Crystal record: YSc2GaN4 (P1)

YSc2GaN4 was modelled from YSc3N4 (C2/m; itself made from ScN by substitution) by replacing 33.3% of the Sc by Al in an ordered pattern, then replacing Al by Ga.

PBEsol: plane-wave DFT (VASP), gave the structure
PET-OMat-S: machine-learned potential, relaxed for itself
LAK: meta-GGA DFT (VASP), at the PBEsol geometry

Computing times, on virtual CPUs of a shared server
Method | k-points | One run
PBEsol (VASP) | 5×5×5 | 3.4 min on 6 CPUs
LAK (VASP) | 5×5×5 | 7.8 min on 8 CPUs
PET-OMat-S | n/a | under 1 s on 1 CPU
One run is the wall time to compute the 16-atom cell from scratch, at fixed geometry with those k-points, plus any analysis of its bands, orbitals and charges, which differs between methods.

Triclinic, P1 (No. 1), with a = 5.563 Å, b = 6.408 Å, c = 6.445 Å, α = 60.5°, β = 74.1°, γ = 73.5°
N (0.740, 0.623, 0.884), (0.759, 0.108, 0.893), (0.245, 0.862, 0.659), (0.257, 0.367, 0.637), (0.727, 0.130, 0.365), (0.726, 0.625, 0.386), (0.230, 0.415, 0.110), (0.280, 0.902, 0.129)
Ga (0.548, 0.977, 0.229), (0.993, 0.741, 0.969)
Sc (0.498, 0.502, 0.244), (0.010, 0.249, 0.996), (0.491, 0.995, 0.760), (0.494, 0.503, 0.758)
Y (0.000, 0.249, 0.495), (0.004, 0.754, 0.487)

At 0 K, PET-OMat-S finds no imaginary vibration at the zone centre.

Property | PBEsol | PET-OMat-S | LAK
Band gap (eV) | 0.65 | n/a | 1.35
Formation energy (eV/atom) | −1.471 | −1.366 | n/a
Volume per atom (Å³) | 11.83 | 12.28 | n/a
Bulk modulus (GPa) | n/a | 141 | n/a

In PBEsol the gap is direct; the valence edge is mainly N p; the conduction edge is mainly Sc d and Y d. Local-orbital LDA in the program SIESTA disagrees on the formation energy, giving −1.911 eV/atom.